Computed properties of CoFeNi6 (Cmmm)

This crystal was built from MnFeNi6 (Cmmm; itself made from Ni3Fe by substitution) by replacing Mn by Co.

Method
The DFT code relaxed the cell in PBEsol, with the DFT code's soft PAW datasets, plane waves to 420 eV, Gaussian smearing of 0.1 eV. A copy was also relaxed with the machine-learned potential SevenNet-0.

Computing times, on virtual CPUs of a shared Intel Xeon (Granite Rapids) server
Method | k-points | One run
PBEsol | 5×5×9 | 96 s on 12 CPUs
SevenNet-0 | n/a | under 1 s on 1 CPU
One run is the wall time to compute the 16-atom cell from scratch, at fixed geometry with those k-points, plus any analysis of its bands, orbitals and charges, which differs between methods.

The density of states is a broadened average over interpolated bands, and can be 20% or more from the value at the Fermi level itself. The spins were started parallel, and another order may lie lower.

Structure
The crystal is orthorhombic, Cmmm (No. 65), with a = 6.968 Å, b = 13.890 Å, c = 3.477 Å. Its sites are Co 4i (0, 0.3748, 0); Fe 4i (0, 0.1248, 0); Ni 4e (1/4, 1/4, 0), 8q (0.252, 0.1249, 1/2), 4j (0, 0.2499, 1/2), 4g (0.251, 0, 0), 2c (0, 1/2, 1/2), 2d (0, 0, 1/2).

Stability
At 0 K, SevenNet-0 finds no imaginary vibration in a supercell of 32 atoms.

Properties
Formation energy (eV/atom): PBEsol gives −0.026, SevenNet-0 gives 0.003
Spin moment per atom (μB): PBEsol gives 1.06
Volume per atom (Å³): PBEsol gives 10.52, SevenNet-0 gives 10.94
Bulk modulus (GPa): SevenNet-0 gives 189
Density of states within 0.4 eV of E_F (states/eV per atom): PBEsol gives 1.15

It has no band gap in PBEsol, and the states at the Fermi level are mainly Ni d and Co d.